Relaxed structures: CsGeBr2I

In CsGeBr2I, every Ge atom was replaced by Sn or Pb. Each began in the structure of CsGeBr2I, and the atoms and the lattice relaxed within its symmetry.

CsGeBr2I (Amm2), relaxed in PBEsol (VASP):
{"group": "Amm2", "cell": {"a": 5.812, "b": 7.819, "c": 7.901}, "sites": [["Br", "4e", 0.5, 0.2431, 0.2601], ["Cs", "2a", 0, 0, 0.0085], ["Ge", "2b", 0.5, 0, 0.4786], ["I", "2a", 0, 0, 0.5108]]}

CsSnBr2I (Amm2), unstable to distortion according to a learned potential, relaxed in r2SCAN (VASP):
{"group": "Amm2", "cell": {"a": 6.218, "b": 8.245, "c": 8.245}, "sites": [["Br", "4d", 0, 0.2481, 0.2545], ["Cs", "2b", 0.5, 0, 0.0038], ["I", "2b", 0.5, 0, 0.5042], ["Sn", "2a", 0, 0, 0.5009]]}

CsSnBr2I (Amm2), unstable to distortion according to a learned potential, relaxed in PBEsol (VASP):
{"group": "Amm2", "cell": {"a": 6.139, "b": 8.14, "c": 8.14}, "sites": [["Br", "4d", 0, 0.2494, 0.2529], ["Cs", "2b", 0.5, 0, 0.0049], ["I", "2b", 0.5, 0, 0.5041], ["Sn", "2a", 0, 0, 0.5032]]}

CsPbBr2I (Amm2), unstable to distortion according to a learned potential, relaxed in r2SCAN (VASP):
{"group": "Amm2", "cell": {"a": 6.345, "b": 8.406, "c": 8.396}, "sites": [["Br", "4d", 0, 0.2454, 0.248], ["Cs", "2b", 0.5, 0, 0.0118], ["I", "2b", 0.5, 0, 0.5074], ["Pb", "2a", 0, 0, 0.5028]]}

CsPbBr2I (Amm2), unstable to distortion according to a learned potential, relaxed in PBEsol (VASP):
{"group": "Amm2", "cell": {"a": 6.255, "b": 8.298, "c": 8.294}, "sites": [["Br", "4d", 0, 0.2458, 0.2484], ["Cs", "2b", 0.5, 0, 0.0115], ["I", "2b", 0.5, 0, 0.5069], ["Pb", "2a", 0, 0, 0.5028]]}

CsSnBr2I (Pm), held on the lattice of CsGeBr2I, relaxed in r2SCAN (VASP):
{"group": "Pm", "cell": {"a": 5.749, "b": 5.906, "c": 5.749, "beta": 91.14}, "sites": [["Br", "1a", 0.0035, 0, 0.4966], ["Br", "1a", 0.5035, 0, 0.9965], ["Cs", "1b", 0.0037, 0.5, 0.9962], ["I", "1b", 0.5037, 0.5, 0.4962], ["Sn", "1a", 0.5036, 0, 0.4965]]}

CsSnBr2I (Pm), held on the lattice of CsGeBr2I, relaxed in PBEsol (VASP):
{"group": "Pm", "cell": {"a": 5.559, "b": 5.812, "c": 5.56, "beta": 90.58}, "sites": [["Br", "1b", 0.0036, 0.5, 0.4967], ["Br", "1b", 0.5033, 0.5, 0.9963], ["Cs", "1a", 0.0039, 0, 0.9963], ["I", "1a", 0.5035, 0, 0.4967], ["Sn", "1b", 0.5037, 0.5, 0.4961]]}
